Ir4BiAs3S4 (R3)

Ir4BiAs3S4 was modelled from IrBiS (P213) by replacing 75% of the Bi by As in an ordered pattern.

The geometry is from HSE06 (our DFT code, 420 eV cutoff) under symmetry constraints. Single-point runs followed with G0W0@r2SCAN (VASP). Values from r2SCAN (our DFT code) follow a separate relaxation.

Computing times, on virtual CPUs of a shared AMD EPYC server
Method | k-points | One run
HSE06 (our DFT code) | 3×3×3 | 1.7 min on 1 CPU
r2SCAN (our DFT code) | 4×4×4 | 35 s on 1 CPU
MGGAC (VASP) | 4×4×4 | not given
mBJ (VASP) | 4×4×4 | not given
MN15 (VASP) | 2×2×2 | not given
G0W0@r2SCAN (VASP) | 3×3×3 | not given
evGW0@PBEsol (VASP) | 2×2×2 | not given
One run is the wall time to compute the 12-atom cell from scratch, at fixed geometry with those k-points, plus any analysis of its bands, orbitals and charges, which differs between methods. Semilocal runs correct the energies, forces and stresses of HSE06 (our DFT code) for a coarse k-mesh, and a single run's time leaves them out.

The G0W0@r2SCAN k-mesh misses a band edge, which was reached by a step of 0.11 eV along the r2SCAN bands. Spin-orbit coupling is left out of the properties listed below, though the crystal holds Bi and Ir. The formation energy's elemental references include the S8 molecule. The HSE06 k-mesh is coarse, which can put its gap about 0.05 eV off.

{"space_group": "R3 (No. 146, hexagonal axes)", "abc_angstrom": [8.393, 8.393, 10.009], "angles": [90, 90, 120], "sites": [["S", "9b", 0.3135, 0.4026, 0.295], ["S", "3a", 0, 0, 0.1228], ["Ir", "9b", 0.316, 0.1607, 0.1638], ["Ir", "3a", 0, 0, 0.5052], ["As", "9b", 0.0799, 0.423, 0.0405], ["Bi", "3a", 0, 0, 0.874]]}

At 0 K, PBEsol in our DFT code finds no imaginary vibration at the zone centre. Its HSE06 energy of mixing from IrBiS and IrAsS in the P213 structure is +54 meV/atom.

Band gap (eV): HSE06 gives 2.05, G0W0@r2SCAN gives 1.71, r2SCAN gives 1.51
Formation energy (eV/atom): HSE06 gives −0.644, r2SCAN gives −0.570
Volume per atom (Å³): HSE06 gives 16.96, r2SCAN gives 17.25
Bulk modulus (GPa): HSE06 gives 175, r2SCAN gives 166

In HSE06 the gap is indirect. The self-consistent evGW0@PBEsol in the program VASP gives a band gap of 1.61 eV. MN15 typically makes a semiconductor's gap 1.1 eV too wide. The hybrid MN15 in the program VASP disagrees on the band gap, giving 3.66 eV.